Magnetic moments of SmV4Cu3O12 (C2/m)

The starting structure is that of ErFe4Cu3O12 (Im-3), with Er replaced by Sm, and Fe replaced by V.

Method
VASP relaxed the atoms and the lattice in PBE+U, with PBE PAW potentials (O, V_pv, Cu, Sm_3), a 520 eV cutoff, Gaussian smearing of 0.05 eV, U = 3.25 eV on V d and 4×4×4 k-points along the computed cell's own vectors. r2SCAN was run once at that geometry, with no U, from the same starting spins. The spins are collinear and spin–orbit coupling is left out, so no moment has an orbital part. An atom's moment is the part within a sphere round it, so the atoms' moments needn't add up to the cell's. In a test, such moments on V to Ni lay typically 0.2 to 0.4 μB from measured ordered moments. In a test, a search of spin orders like the one below ended with antiparallel spins for three in four known antiferromagnets, and with parallel ones for seven in eight ferromagnets.

Computing times, on virtual CPUs of a shared Intel Xeon server
Method | k-points | Work | Runs | Total CPU time
PBE+U (VASP) | 4×4×4 | 1 cell of 20 atoms, relaxed | 12 | 12 h
r2SCAN (VASP) | 4×4×4 | 1 cell of 20 atoms, fixed geometry | 1 | 58 min
A total includes any relaxation, mostly from another method's geometry, and further runs for band edges, spin states, other properties or references, whose cells and meshes can differ.

The 4f electrons of Sm are frozen in the core, as in Sm³⁺, so no computed moment includes theirs. By Hund's rules the free ion has 0.71 μB, from spin and orbit together, and a crystal's field can lower that. In a metal, r2SCAN tends to overstate moments. The PBE+U formation energy is against the pure elements, each relaxed by the same method but with no U on V. It includes the fitted corrections of Wang et al. (2021) that the Materials Project uses: −0.687 eV for each O and −1.700 eV for each V. In a test on known compounds, such values lay typically 0.05 eV per atom from measured enthalpies, and over 0.18 in one case of ten. It doesn't show whether the crystal is stable against other compounds.

Results
Net spin moment of the 20-atom cell, without the 4f electrons of Sm: PBE+U gives 0.00 μB, r2SCAN gives 1.17 μB
Formation energy: PBE+U gives −2.204 eV/atom
Volume: PBE+U gives 10.32 Å³ per atom

In PBE+U the state given has antiparallel spins that cancel, and no gap or one of under 0.1 eV. Its spins started with sizes of 3 μB on V and 1 μB on Cu. The crystal was first relaxed from a start with parallel spins, and two other patterns of signs were then tried at that geometry. The lower lay 98 meV per atom of Cu or V below the first state, so it was relaxed in its turn and is the one given. The first had antiparallel spins that don't cancel, with a net moment of 2.00 μB for this cell. An order that wasn't tried may lie lower. The relaxation kept the symmetry of the atoms and their starting spins. Any distortions of under 0.02 Å were then averaged out. The crystal started in the space group Im-3 and ended in C2/m. That change may belong to this one state at 0 K, and need not be seen in a sample. r2SCAN reached another spin state than PBE+U did.

Structure
The crystal is monoclinic, C2/m (No. 12), with a = 10.504 Å, b = 7.438 Å, c = 7.421 Å, β = 134.6°. These and the sites are of the conventional cell, and the computed one has 20 atoms.

Element | Site | Position | Spin moment in PBE+U, without the 4f electrons of Sm (μB) | Spin moment in r2SCAN, without the 4f electrons of Sm (μB)
O | 4i | 0.2994, 0, 0.4792 | −0.01 | −0.02
O | 4i | 0.3007, 0, 0.1283 | 0.07 | 0.07
O | 8j | 0.0021, 0.1757, 0.3007 | −0.08 | −0.06
O | 8j | 0.1765, 0.2981, 0.1689 | −0.03 | 0.07
V | 4f | 1/4, 1/4, 1/2 | 1.36 | 1.19
V | 4e | 1/4, 1/4, 0 | −1.01 | −0.90
Cu | 2b | 0, 1/2, 0 | −0.39 | 0.44
Cu | 2d | 0, 1/2, 1/2 | 0.46 | 0.46
Cu | 2c | 0, 0, 1/2 | −0.47 | −0.48
Sm | 2a | 0, 0, 0 | 0.00 | 0.00